Relaxed structures: Li2CuSb

Biaxial strain was applied to Li2CuSb in the (001) plane. Positive strain is tensile. The atoms and the rest of the lattice relaxed, so that the only stress is the imposed one.

Li2CuSb (F-43m), -1% biaxial strain in the (001) plane, relaxed in PBEsol (VASP):
{"group": "I-4m2", "cell": {"a": 4.378, "c": 6.328}, "sites": [["Cu", "2c", 0, 0.5, 0.25], ["Li", "2b", 0, 0, 0.5], ["Li", "2d", 0, 0.5, 0.75], ["Sb", "2a", 0, 0, 0]]}

Li2CuSb (F-43m), +1% biaxial strain in the (001) plane, relaxed in PBEsol (VASP):
{"group": "I-4m2", "cell": {"a": 4.467, "c": 6.185}, "sites": [["Cu", "2c", 0, 0.5, 0.25], ["Li", "2b", 0, 0, 0.5], ["Li", "2d", 0, 0.5, 0.75], ["Sb", "2a", 0, 0, 0]]}

Li2CuSb (F-43m), +2% biaxial strain in the (001) plane, relaxed in PBEsol (VASP):
{"group": "I-4m2", "cell": {"a": 4.511, "c": 6.119}, "sites": [["Cu", "2c", 0, 0.5, 0.25], ["Li", "2b", 0, 0, 0.5], ["Li", "2d", 0, 0.5, 0.75], ["Sb", "2a", 0, 0, 0]]}

Li2CuSb (F-43m), +2% biaxial strain in the (001) plane, other dimensions held, relaxed in PBEsol (VASP):
{"group": "I-4m2", "cell": {"a": 4.511, "c": 6.254}, "sites": [["Cu", "2c", 0, 0.5, 0.25], ["Li", "2b", 0, 0, 0.5], ["Li", "2d", 0, 0.5, 0.75], ["Sb", "2a", 0, 0, 0]]}
